Relaxed structures: WPtS4

In WPtS4, every W atom was replaced by Nb or Re. Each began in the structure of WPtS4, and the atoms and the lattice relaxed within its symmetry.

RePtS4 (P2/m), unstable to distortion according to a learned potential, relaxed in PBE+D3(BJ):
{"group": "P2/m", "cell": {"a": 4.992, "b": 3.316, "c": 6.323, "beta": 92.24}, "sites": [["Pt", "1a", 0, 0, 0], ["Re", "1f", 0, 0.5, 0.5], ["S", "2m", 0.2626, 0, 0.3314], ["S", "2n", 0.2546, 0.5, 0.8243]]}
